Relaxed structures: Ag4Mg5Al

In Ag4Mg5Al, every Al atom was replaced by Ga, In or Tl. Each began in the structure of Ag4Mg5Al, and the atoms and the lattice relaxed within its symmetry.

Ag4Mg5Al (P4/mmm), relaxed in PBEsol (VASP) (doubtful: the k-mesh, or the interpolation on it, may be too coarse):
{"group": "P4/mmm", "cell": {"a": 3.124, "c": 18.473}, "sites": [["Ag", "2g", 0, 0, 0.0975], ["Ag", "2g", 0, 0, 0.2911], ["Al", "1b", 0, 0, 0.5], ["Mg", "1c", 0.5, 0.5, 0], ["Mg", "2h", 0.5, 0.5, 0.1943], ["Mg", "2h", 0.5, 0.5, 0.3885]]}

Ag4Mg5Al (P4/mmm), relaxed in r2SCAN (VASP) (doubtful: the k-mesh, or the interpolation on it, may be too coarse):
{"group": "P4/mmm", "cell": {"a": 3.138, "c": 18.512}, "sites": [["Ag", "2g", 0, 0, 0.098], ["Ag", "2g", 0, 0, 0.292], ["Al", "1b", 0, 0, 0.5], ["Mg", "1c", 0.5, 0.5, 0], ["Mg", "2h", 0.5, 0.5, 0.1949], ["Mg", "2h", 0.5, 0.5, 0.3896]]}

Ag4Mg5Al (P4/mmm), relaxed in SCAN+rVV10 (VASP) (doubtful: it relaxed to a cell whose proportions differ from the given one's by over 8%):
{"group": "P4/mmm", "cell": {"a": 3.215, "c": 17.227}, "sites": [["Ag", "2g", 0, 0, 0.0971], ["Ag", "2g", 0, 0, 0.2916], ["Al", "1b", 0, 0, 0.5], ["Mg", "1c", 0.5, 0.5, 0], ["Mg", "2h", 0.5, 0.5, 0.1938], ["Mg", "2h", 0.5, 0.5, 0.3858]]}

Ag4Mg5Ga (P4/mmm), relaxed in r2SCAN (VASP) (doubtful: it relaxed to a cell whose proportions differ from the given one's by over 8%):
{"group": "P4/mmm", "cell": {"a": 3.383, "c": 15.755}, "sites": [["Ag", "2g", 0, 0, 0.1006], ["Ag", "2g", 0, 0, 0.3014], ["Ga", "1b", 0, 0, 0.5], ["Mg", "1c", 0.5, 0.5, 0], ["Mg", "2h", 0.5, 0.5, 0.2005], ["Mg", "2h", 0.5, 0.5, 0.4004]]}

Ag4Mg5Ga (P4/mmm), relaxed in SCAN+rVV10 (VASP) (doubtful: it relaxed to a cell whose proportions differ from the given one's by over 8%):
{"group": "P4/mmm", "cell": {"a": 3.342, "c": 15.631}, "sites": [["Ag", "2g", 0, 0, 0.1009], ["Ag", "2g", 0, 0, 0.3016], ["Ga", "1b", 0, 0, 0.5], ["Mg", "1c", 0.5, 0.5, 0], ["Mg", "2h", 0.5, 0.5, 0.2004], ["Mg", "2h", 0.5, 0.5, 0.3992]]}

Ag4Mg5In (P4/mmm), relaxed in r2SCAN (VASP):
{"group": "P4/mmm", "cell": {"a": 3.269, "c": 17.712}, "sites": [["Ag", "2g", 0, 0, 0.0944], ["Ag", "2g", 0, 0, 0.2829], ["In", "1b", 0, 0, 0.5], ["Mg", "1c", 0.5, 0.5, 0], ["Mg", "2h", 0.5, 0.5, 0.1884], ["Mg", "2h", 0.5, 0.5, 0.3772]]}

Ag4Mg5In (P4/mmm), relaxed in SCAN+rVV10 (VASP):
{"group": "P4/mmm", "cell": {"a": 3.237, "c": 17.493}, "sites": [["Ag", "2g", 0, 0, 0.094], ["Ag", "2g", 0, 0, 0.2822], ["In", "1b", 0, 0, 0.5], ["Mg", "1c", 0.5, 0.5, 0], ["Mg", "2h", 0.5, 0.5, 0.188], ["Mg", "2h", 0.5, 0.5, 0.3766]]}

Ag4Mg5Tl (P4/mmm), relaxed in SCAN+rVV10 (VASP):
{"group": "P4/mmm", "cell": {"a": 3.248, "c": 17.484}, "sites": [["Ag", "2g", 0, 0, 0.094], ["Ag", "2g", 0, 0, 0.2814], ["Mg", "1c", 0.5, 0.5, 0], ["Mg", "2h", 0.5, 0.5, 0.1875], ["Mg", "2h", 0.5, 0.5, 0.376], ["Tl", "1b", 0, 0, 0.5]]}

Ag4Mg5Tl (P4/mmm), held on the lattice of Ag4Mg5Al, relaxed in PBEsol (VASP) (doubtful: the k-mesh, or the interpolation on it, may be too coarse):
{"group": "P4/mmm", "cell": {"a": 3.124, "c": 18.473}, "sites": [["Ag", "2g", 0, 0, 0.0955], ["Ag", "2g", 0, 0, 0.2844], ["Mg", "1c", 0.5, 0.5, 0], ["Mg", "2h", 0.5, 0.5, 0.1898], ["Mg", "2h", 0.5, 0.5, 0.3792], ["Tl", "1b", 0, 0, 0.5]]}

Ag4Mg5Tl (P4/mmm), held on the lattice of Ag4Mg5Al, relaxed in r2SCAN (VASP) (doubtful: the k-mesh, or the interpolation on it, may be too coarse):
{"group": "P4/mmm", "cell": {"a": 3.138, "c": 18.508}, "sites": [["Ag", "2g", 0, 0, 0.0961], ["Ag", "2g", 0, 0, 0.2849], ["Mg", "1c", 0.5, 0.5, 0], ["Mg", "2h", 0.5, 0.5, 0.1904], ["Mg", "2h", 0.5, 0.5, 0.3803], ["Tl", "1b", 0, 0, 0.5]]}

Ag4Mg5Tl (P4/mmm), held on the lattice of Ag4Mg5Al, relaxed in SCAN+rVV10 (VASP) (doubtful: it relaxed to a cell whose proportions differ from the given one's by over 8%):
{"group": "P4/mmm", "cell": {"a": 3.194, "c": 17.462}, "sites": [["Ag", "2g", 0, 0, 0.094], ["Ag", "2g", 0, 0, 0.2818], ["Mg", "1c", 0.5, 0.5, 0], ["Mg", "2h", 0.5, 0.5, 0.1881], ["Mg", "2h", 0.5, 0.5, 0.3776], ["Tl", "1b", 0, 0, 0.5]]}
